Relaxed structures: Nb3MoN4

The amount of C in Nb3MoN4 was varied, by putting it in place of one N atom (next to 6 Nb) in cells of 32 and 8 atoms. In each cell the atoms and the lattice relaxed.

Nb3MoN4 (P-6m2), relaxed in LDA (Quantum ESPRESSO):
{"group": "P-6m2", "cell": {"a": 2.928, "c": 10.885}, "sites": [["Mo", "1b", 0, 0, 0.5], ["N", "2i", "2/3", "1/3", 0.1265], ["N", "2i", "2/3", "1/3", 0.379], ["Nb", "1a", 0, 0, 0], ["Nb", "2h", "1/3", "2/3", 0.2518]]}

C substituting for N (next to 6 Nb) in Nb3MoN4 (P-6m2), 6.25% C, relaxed in r2SCAN (VASP):
{"group": "P3m1", "cell": {"a": 5.916, "c": 11.115}, "sites": [["C", "1a", 0, 0, 0.1262], ["Mo", "1c", "2/3", "1/3", 0.5], ["Mo", "3d", 0.1665, 0.333, 0.4997], ["N", "1a", 0, 0, 0.3797], ["N", "1a", 0, 0, 0.6207], ["N", "1a", 0, 0, 0.873], ["N", "3d", 0.0003, 0.5002, 0.6211], ["N", "3d", 0.0004, 0.5002, 0.1261], ["N", "3d", 0.001, 0.5005, 0.3805], ["N", "3d", 0.5005, 0.001, 0.8728], ["Nb", "1b", "1/3", "2/3", 0.2513], ["Nb", "1b", "1/3", "2/3", 0.7493], ["Nb", "1c", "2/3", "1/3", 0.9996], ["Nb", "3d", 0.1662, 0.3325, 0.001], ["Nb", "3d", 0.3322, 0.1661, 0.2499], ["Nb", "3d", 0.3335, 0.1668, 0.7489]]}

C substituting for N (next to 6 Nb) in Nb3MoN4 (P-6m2), 6.25% C, relaxed in PBEsol (VASP):
{"group": "P3m1", "cell": {"a": 5.895, "c": 10.949}, "sites": [["C", "1a", 0, 0, 0.1263], ["Mo", "1c", "2/3", "1/3", 0.4999], ["Mo", "3d", 0.1665, 0.3329, 0.4998], ["N", "1a", 0, 0, 0.3793], ["N", "1a", 0, 0, 0.621], ["N", "1a", 0, 0, 0.873], ["N", "3d", 0.0002, 0.5001, 0.1262], ["N", "3d", 0.0003, 0.5001, 0.6213], ["N", "3d", 0.0013, 0.5006, 0.3799], ["N", "3d", 0.5006, 0.0011, 0.8729], ["Nb", "1b", "1/3", "2/3", 0.2514], ["Nb", "1b", "1/3", "2/3", 0.749], ["Nb", "1c", "2/3", "1/3", 0.9998], ["Nb", "3d", 0.1664, 0.3328, 0.0009], ["Nb", "3d", 0.3326, 0.1663, 0.2505], ["Nb", "3d", 0.3334, 0.1667, 0.7486]]}

C substituting for N (next to 6 Nb) in Nb3MoN4 (P-6m2), 25% C, relaxed in r2SCAN (VASP):
8
Lattice="2.9764 0 0 -1.4882 2.5776 0 0 0 11.0708" pbc="T T T"
Nb 0 0 0.037
C 1.488 0.859 1.389
Nb 0 1.718 2.724
N 1.488 0.859 4.23
Mo 0 0 5.53
N 1.488 0.859 6.886
Nb 0 1.718 8.303
N 1.488 0.859 9.649

C substituting for N (next to 6 Nb) in Nb3MoN4 (P-6m2), 25% C, relaxed in PBEsol (VASP):
8
Lattice="2.9635 0 0 -1.4818 2.5665 0 0 0 10.9256" pbc="T T T"
Nb 0 0 0.031
C 1.482 0.856 1.373
Nb 0 1.711 2.699
N 1.482 0.856 4.169
Mo 0 0 5.457
N 1.482 0.856 6.799
Nb 0 1.711 8.19
N 1.482 0.856 9.521

C substituting for N (next to 6 Nb) in Nb3MoN4 (P-6m2), 25% C, relaxed in LDA (Quantum ESPRESSO):
8
Lattice="2.9466 0 0 -1.4733 2.5519 0 0 0 10.8618" pbc="T T T"
Nb 0 0 0.029
C 1.473 0.851 1.366
Nb 0 1.701 2.688
N 1.473 0.851 4.147
Mo 0 0 5.426
N 1.473 0.851 6.755
Nb 0 1.701 8.141
N 1.473 0.851 9.466
